Computed properties of Ti2RuRhCo2Al2 (P-4m2)

This crystal was built from Ti2IrRhCo2Al2 (P-4m2) by replacing Ir by Ru.

Method
Structure relaxed by r2SCAN in the program VASP. Also run on that structure: PBEsol+SOC (VASP). Relaxed separately: PBEsol (VASP) and the machine-learned potential PET-OMat-S.

Computing times, on virtual CPUs of a shared Intel Xeon server
Method | k-points | One run
r2SCAN (VASP) | 8×8×6 | not given
r2SCAN (GPAW) | 8×8×6 | 6.8 min on 8 CPUs
PBEsol (VASP) | 8×8×6 | not given
PBEsol+SOC (VASP) | 8×8×6 | not given
TM (VASP) | 8×8×6 | not given
PET-OMat-S | n/a | under 1 s on 1 CPU
PBEsol+DMFT (w2dynamics) | 10×10×8 | not given
One run is the wall time to compute the 8-atom cell from scratch, at fixed geometry with those k-points, plus any analysis of its bands, orbitals and charges, which differs between methods. DMFT's k-points and times are for primitive cells, which can have fewer atoms, and one run covers its bands and all the iterations of its loop.

r2SCAN tends to overstate a metal's moments. The density of states is a broadened average over interpolated bands, and can be 20% or more from the value at the Fermi level itself. The spins were started parallel, and another order may lie lower.

Structure
The crystal is tetragonal (P-4m2). Its primitive cell in fractional coordinates:
a, b, c = 4.207, 4.207, 5.943 Å; α, β, γ = 90°, 90°, 90°
Al 0 0.5 0.7501
Al 0.5 0 0.2499
Ti 0 0.5 0.2521
Ti 0.5 0 0.7479
Co 0 0 0
Co 0.5 0.5 0.5
Rh 0.5 0.5 0
Ru 0 0 0.5

Properties
Property | r2SCAN | PBEsol | PBEsol+SOC | PET-OMat-S
Formation energy (eV/atom) | −0.807 | −0.770 | n/a | −0.771
Spin moment per atom (μB) | 0.13 | 0.02 | 0.03 | n/a
Volume per atom (Å³) | 13.15 | 12.85 | n/a | 13.27
Bulk modulus (GPa) | n/a | n/a | n/a | 192
Density of states at E_F (states/eV per atom) | 0.26 | 0.50 | 0.48 | n/a

It has no band gap in r2SCAN, and the states at the Fermi level are mainly Co d and Ti d. Dynamical mean-field theory (PBEsol+DMFT in w2dynamics; U = 7.3 eV and J = 0.88 eV on Co d; U = 4.5 eV and J = 0.67 eV on Rh d; U = 4.7 eV and J = 0.62 eV on Ru d; U = 3.7 eV and J = 0.57 eV on Ti d) describes the paramagnet at 600 K. Such results depend on U and J. The paramagnet is a Fermi liquid. It has a mass enhancement of 1.4 and no large unscreened d moment.

Stability
At 0 K, PET-OMat-S finds no imaginary vibration in a supercell of 64 atoms.